Relaxed structures: Ta2W2CN

Superlattices of Ta2W2CN and Ta2Mo2CN were built with (100) interfaces. Each has n planes of W and then n of Mo, and n was varied. Indices refer to the conventional cell of the ordered crystal (P2/m). Each stands free: its atoms and lattice relaxed, so the two kinds of layer share one in-plane lattice. The two pure crystals are given unstrained, in the same structure.

Ta2MoWCN (Pm), 1 + 1 superlattice, relaxed in PBEsol (Quantum ESPRESSO):
{"group": "Pm", "cell": {"a": 4.717, "b": 3.052, "c": 5.315, "beta": 90.04}, "sites": [["C", "1a", 0.9995, 0, 0.003], ["Mo", "1b", 0.7486, 0.5, 0.8434], ["N", "1b", 0.0004, 0.5, 0.4963], ["Ta", "1a", 0.2505, 0, 0.6675], ["Ta", "1a", 0.7441, 0, 0.3336], ["W", "1b", 0.2569, 0.5, 0.1563]]}

Ta2MoWCN (P2/m), 2 + 2 superlattice, relaxed in PBEsol (Quantum ESPRESSO):
{"group": "P2/m", "cell": {"a": 5.313, "b": 3.053, "c": 9.434, "beta": 90.3}, "sites": [["C", "2m", 0.0001, 0, 0.7518], ["Mo", "2n", 0.1614, 0.5, 0.3737], ["N", "2n", 0.4939, 0.5, 0.7494], ["Ta", "2m", 0.3279, 0, 0.6222], ["Ta", "2m", 0.3353, 0, 0.1241], ["W", "2n", 0.1555, 0.5, 0.8801]]}

Ta2Mo2CN (P2/m), relaxed in PBEsol (Quantum ESPRESSO):
{"group": "P2/m", "cell": {"a": 4.713, "b": 3.051, "c": 5.315, "beta": 90.21}, "sites": [["C", "1a", 0, 0, 0], ["Mo", "2n", 0.2528, 0.5, 0.1573], ["N", "1f", 0, 0.5, 0.5], ["Ta", "2m", 0.2526, 0, 0.6677]]}
